Trigonal Hf3WFe8 from first principles

Hf3WFe8 was modelled from Hf3TaFe8 (P3m1) by replacing Ta by W.

Structure relaxed by PBE in the program VASP. Also run on that structure: SCAN (VASP) and all-electron WC (FLEUR). Relaxed separately: the machine-learned potential PET-OMat-S.

Computing times, on virtual CPUs of a shared server
Method | k-points | One run
PBE (VASP) | 8×8×4 | not given
WC (FLEUR) | 8×8×4 | 70 min on 8 CPUs
SCAN (VASP) | 8×8×4 | not given
PET-OMat-S | n/a | under 1 s on 1 CPU
One run is the wall time to compute the 12-atom cell from scratch, at fixed geometry with those k-points, plus any analysis of its bands, orbitals and charges, which differs between methods.

The density of states is a broadened average over interpolated bands, and can be 20% or more from the value at the Fermi level itself. The spins were started parallel, and another order may lie lower.

Property | Method and value
Formation energy (eV/atom) | PBE gives −0.216, PET-OMat-S gives −0.210
Spin moment per atom (μB) | PBE gives 0.96, SCAN gives 1.32, WC gives 0.88
Volume per atom (Å³) | PBE gives 13.62, PET-OMat-S gives 13.42
Bulk modulus (GPa) | PET-OMat-S gives 123
Density of states within 0.4 eV of E_F (states/eV per atom) | PBE gives 1.14, SCAN gives 0.75, WC gives 1.19

It has no band gap in PBE, and the states at the Fermi level are mainly Fe d.

At 0 K, PET-OMat-S finds no imaginary vibration in a supercell of 48 atoms.

The crystal is trigonal (P3m1). Its primitive cell in extended XYZ format, in Å:
12
Lattice="4.8725 0 0 -2.4363 4.2197 0 0 0 7.9465" pbc="T T T"
Fe 2.436 1.407 3.988
Fe 2.436 1.407 7.94
Fe 2.436 2.822 5.932
Fe 3.662 0.699 5.932
Fe 1.211 0.699 5.932
Fe 0 4.203 2.017
Fe 1.204 2.118 2.017
Fe -1.204 2.118 2.017
Hf 0 0 3.531
Hf 0 0 0.509
Hf 0 2.813 7.391
W 0 2.813 4.446